Relaxed structures: W2CoPt

Hydrostatic pressure was applied to W2CoPt. The atoms and the lattice relaxed at each pressure.

W2CoPt (Pmm2), relaxed in optB86b-vdW (VASP):
{"group": "Pmm2", "cell": {"a": 2.707, "b": 4.376, "c": 4.812}, "sites": [["Co", "1d", 0.5, 0.5, 0.3262], ["Pt", "1c", 0.5, 0, 0.6599], ["W", "1a", 0, 0, 0.1757], ["W", "1b", 0, 0.5, 0.8382]]}

W2CoPt (Pmm2), relaxed in LDA (SIESTA):
{"group": "Pmm2", "cell": {"a": 2.676, "b": 4.322, "c": 4.751}, "sites": [["Co", "1d", 0.5, 0.5, 0.3261], ["Pt", "1c", 0.5, 0, 0.6596], ["W", "1a", 0, 0, 0.1759], ["W", "1b", 0, 0.5, 0.8384]]}

W2CoPt (Pmm2), at 2 GPa, relaxed in r2SCAN (VASP):
{"group": "Pmm2", "cell": {"a": 2.694, "b": 4.363, "c": 4.805}, "sites": [["Co", "1d", 0.5, 0.5, 0.3268], ["Pt", "1c", 0.5, 0, 0.6595], ["W", "1a", 0, 0, 0.1753], ["W", "1b", 0, 0.5, 0.8384]]}

W2CoPt (Pmm2), at 2 GPa, relaxed in PBEsol (GPAW):
{"group": "Pmm2", "cell": {"a": 2.686, "b": 4.346, "c": 4.772}, "sites": [["Co", "1d", 0.5, 0.5, 0.3266], ["Pt", "1c", 0.5, 0, 0.6603], ["W", "1a", 0, 0, 0.1757], ["W", "1b", 0, 0.5, 0.8374]]}

W2CoPt (Pmm2), at 2 GPa, relaxed in optB86b-vdW (VASP):
{"group": "Pmm2", "cell": {"a": 2.701, "b": 4.368, "c": 4.801}, "sites": [["Co", "1d", 0.5, 0.5, 0.3265], ["Pt", "1c", 0.5, 0, 0.6599], ["W", "1a", 0, 0, 0.1756], ["W", "1b", 0, 0.5, 0.838]]}

W2CoPt (Pmm2), at 2 GPa, relaxed in LDA (SIESTA):
{"group": "Pmm2", "cell": {"a": 2.671, "b": 4.314, "c": 4.741}, "sites": [["Co", "1d", 0.5, 0.5, 0.3263], ["Pt", "1c", 0.5, 0, 0.6596], ["W", "1a", 0, 0, 0.1758], ["W", "1b", 0, 0.5, 0.8383]]}

W2CoPt (Pmm2), at 4 GPa, relaxed in r2SCAN (VASP):
{"group": "Pmm2", "cell": {"a": 2.689, "b": 4.354, "c": 4.794}, "sites": [["Co", "1d", 0.5, 0.5, 0.3271], ["Pt", "1c", 0.5, 0, 0.6594], ["W", "1a", 0, 0, 0.1753], ["W", "1b", 0, 0.5, 0.8382]]}

W2CoPt (Pmm2), at 4 GPa, relaxed in PBEsol (GPAW):
{"group": "Pmm2", "cell": {"a": 2.68, "b": 4.338, "c": 4.762}, "sites": [["Co", "1d", 0.5, 0.5, 0.3269], ["Pt", "1c", 0.5, 0, 0.6602], ["W", "1a", 0, 0, 0.1757], ["W", "1b", 0, 0.5, 0.8372]]}

W2CoPt (Pmm2), at 4 GPa, relaxed in optB86b-vdW (VASP):
{"group": "Pmm2", "cell": {"a": 2.695, "b": 4.359, "c": 4.79}, "sites": [["Co", "1d", 0.5, 0.5, 0.3267], ["Pt", "1c", 0.5, 0, 0.6599], ["W", "1a", 0, 0, 0.1756], ["W", "1b", 0, 0.5, 0.8378]]}

W2CoPt (Pmm2), at 4 GPa, relaxed in LDA (SIESTA):
{"group": "Pmm2", "cell": {"a": 2.666, "b": 4.306, "c": 4.731}, "sites": [["Co", "1d", 0.5, 0.5, 0.3266], ["Pt", "1c", 0.5, 0, 0.6595], ["W", "1a", 0, 0, 0.1758], ["W", "1b", 0, 0.5, 0.8381]]}

W2CoPt (Pmm2), at 8 GPa, relaxed in r2SCAN (VASP):
{"group": "Pmm2", "cell": {"a": 2.679, "b": 4.338, "c": 4.774}, "sites": [["Co", "1d", 0.5, 0.5, 0.3275], ["Pt", "1c", 0.5, 0, 0.6594], ["W", "1a", 0, 0, 0.1753], ["W", "1b", 0, 0.5, 0.8378]]}

W2CoPt (Pmm2), at 8 GPa, relaxed in PBEsol (GPAW):
{"group": "Pmm2", "cell": {"a": 2.67, "b": 4.322, "c": 4.742}, "sites": [["Co", "1d", 0.5, 0.5, 0.3273], ["Pt", "1c", 0.5, 0, 0.6601], ["W", "1a", 0, 0, 0.1757], ["W", "1b", 0, 0.5, 0.8369]]}

W2CoPt (Pmm2), at 8 GPa, relaxed in optB86b-vdW (VASP):
{"group": "Pmm2", "cell": {"a": 2.685, "b": 4.342, "c": 4.769}, "sites": [["Co", "1d", 0.5, 0.5, 0.3272], ["Pt", "1c", 0.5, 0, 0.6598], ["W", "1a", 0, 0, 0.1756], ["W", "1b", 0, 0.5, 0.8375]]}

W2CoPt (Pmm2), at 8 GPa, relaxed in LDA (SIESTA):
{"group": "Pmm2", "cell": {"a": 2.655, "b": 4.292, "c": 4.714}, "sites": [["Co", "1d", 0.5, 0.5, 0.327], ["Pt", "1c", 0.5, 0, 0.6594], ["W", "1a", 0, 0, 0.1757], ["W", "1b", 0, 0.5, 0.8378]]}
